Computed properties of Cs3KAuI2Cl (Pm)

Cs3KAuI2Cl was built from Rb4AuI2Cl (P2/m) by replacing 75% of the Rb by Cs in an ordered pattern, then replacing Rb by K.

Method
r2SCAN: meta-GGA DFT (our DFT code), gave the structure
PBEsol: plane-wave DFT (our DFT code), relaxed for itself
SevenNet-l3i5: machine-learned potential, relaxed for itself

Computing times, on virtual CPUs of a shared AMD EPYC server
Method | k-points | One run
r2SCAN (our DFT code) | 3×5×3 | 1.9 min on 1 CPU
PBEsol (our DFT code) | 3×5×3 | 78 s on 1 CPU
r2SCAN+D4 (our DFT code) | 3×5×3 | 65 s on 1 CPU
HSE06 (VASP) | 2×3×2 | not given
DD-r2SCANH (VASP) | 2×3×2 | not given
HSE06+BSE (VASP) | 3×6×3 | not given
SevenNet-l3i5 | n/a | under 1 s on 1 CPU
One run is the wall time to compute the 8-atom cell from scratch, at fixed geometry with those k-points, plus any analysis of its bands, orbitals and charges, which differs between methods. One run of DD-r2SCANH (VASP) leaves out the run for its permittivity. The time of a method with +BSE in its name includes its semilocal bands and screening, but not the run whose gap it borrows.

Spin-orbit coupling is left out of the properties listed below, though the crystal holds I. The formation energy's elemental references include the I2 molecule.

Properties
Property | r2SCAN | PBEsol | SevenNet-l3i5
Band gap (eV) | 3.70 | 3.31 | n/a
Formation energy (eV/atom) | −1.549 | −1.350 | −1.388
Volume per atom (Å³) | 48.71 | 46.23 | 50.05
Bulk modulus (GPa) | n/a | 11 | 9
Harmonic-mean electron mass (m_e) | 0.692 | n/a | n/a
Long-wavelength refractive index | 1.68 | 1.75 | n/a

In r2SCAN the valence edge is mainly Au s. The hybrid DD-r2SCANH in the program VASP disagrees on the band gap, giving 5.29 eV. AK13 in the program VASP disagrees on the band gap, giving 5.23 eV. Excitons were added by the Bethe-Salpeter equation (HSE06+BSE, in VASP), on PBEsol bands moved rigidly to the gap of HSE06. In tests, such excitons' binding energies lay up to 35% above those of published calculations. The ions are held still. In a polar crystal their screening weakens the real binding, at times severalfold if it is well under 1 eV. In HSE06+BSE, the lowest direct exciton's binding energy is 1.46 eV. The binding energy counts from the smallest direct gap, and that exciton is dark or weak.

Stability
At 0 K, r2SCAN finds a vibration that is very soft or unstable, though PBEsol in the program VASP finds no imaginary vibration at the zone centre.

Structure
The crystal is monoclinic (Pm). Its primitive cell in fractional coordinates:
a, b, c = 8.943, 5.145, 8.967 Å; α, β, γ = 90°, 109.2°, 90°
Cl 0.9846 0.5 0.4839
Cs 0.2277 0 0.737
Cs 0.225 0.5 0.2473
Cs 0.7752 0.5 0.7521
K 0.7689 0 0.2638
I 0.5178 0.5 0.0162
I 0.5092 0 0.4915
Au 0.9916 0 0.0081